Relaxed structures: SrCaSSe

In SrCaSSe, every Ca atom was replaced by Mg or Ba. Each began in the structure of SrCaSSe, and the atoms and the lattice relaxed within its symmetry.

SrCaSSe (R3m), relaxed in optB88-vdW (VASP):
{"group": "R3m", "cell": {"a": 4.223, "c": 20.732}, "sites": [["Ca", "3a", 0, 0, 0.4941], ["S", "3a", 0, 0, 0.7512], ["Se", "3a", 0, 0, 0.2422], ["Sr", "3a", 0, 0, 0]]}

SrCaSSe (R3m), relaxed in LDA (SIESTA):
{"group": "R3m", "cell": {"a": 4.137, "c": 20.283}, "sites": [["Ca", "3a", 0, 0, 0.4941], ["S", "3a", 0, 0, 0.7515], ["Se", "3a", 0, 0, 0.242], ["Sr", "3a", 0, 0, 0]]}

SrBaSSe (R3m), relaxed in optB88-vdW (VASP):
{"group": "R3m", "cell": {"a": 4.468, "c": 21.963}, "sites": [["Ba", "3a", 0, 0, 0.4939], ["S", "3a", 0, 0, 0.7425], ["Se", "3a", 0, 0, 0.2515], ["Sr", "3a", 0, 0, 0.9996]]}

SrBaSSe (R3m), relaxed in LDA (SIESTA):
{"group": "R3m", "cell": {"a": 4.382, "c": 21.508}, "sites": [["Ba", "3a", 0, 0, 0.506], ["S", "3a", 0, 0, 0.2577], ["Se", "3a", 0, 0, 0.7482], ["Sr", "3a", 0, 0, 0.0006]]}
